Relaxed structures: VCo2Sn

Films of VCo2Sn with (110) faces were cut to different thicknesses. Each has the bulk's composition, and bare surfaces. The in-plane lattice was held at the bulk's, and all atoms relaxed.

VCo2Sn (Fm-3m), spin-polarized, relaxed in PBE (Quantum ESPRESSO):
{"group": "Fm-3m", "cell": {"a": 6.018}, "sites": [["Co", "8c", 0.25, 0.25, 0.25], ["Sn", "4a", 0, 0, 0], ["V", "4b", 0, 0, 0.5]]}

VCo2Sn (Fm-3m), spin-polarized, relaxed in PW91 (VASP):
{"group": "Fm-3m", "cell": {"a": 6.022}, "sites": [["Co", "8c", 0.25, 0.25, 0.25], ["Sn", "4a", 0, 0, 0], ["V", "4b", 0, 0, 0.5]]}

The (110) surface of VCo2Sn (Fm-3m), 4.3 Å film, spin-polarized, relaxed in PBE (Quantum ESPRESSO) (doubtful):
8
Lattice="4.2554 0 0 0 6.0181 0 0 0 15.1278" pbc="T T F"
Sn 2.128 3.009 6.103
Co 0 1.392 6.72
Co 0 4.626 6.72
V 2.128 0 6.852
V 0 3.009 8.276
Co 2.128 1.617 8.408
Co 2.128 4.401 8.408
Sn 0 0 9.024

The (110) surface of VCo2Sn (Fm-3m), 4.3 Å film, spin-polarized, relaxed in PW91 (VASP):
8
Lattice="4.2583 0 0 0 6.0222 0 0 0 15.1278" pbc="T T F"
Sn 2.129 3.011 6.104
Co 0 1.385 6.721
Co 0 4.637 6.721
V 2.129 0 6.84
V 0 3.011 8.288
Co 2.129 1.626 8.407
Co 2.129 4.396 8.407
Sn 0 0 9.023
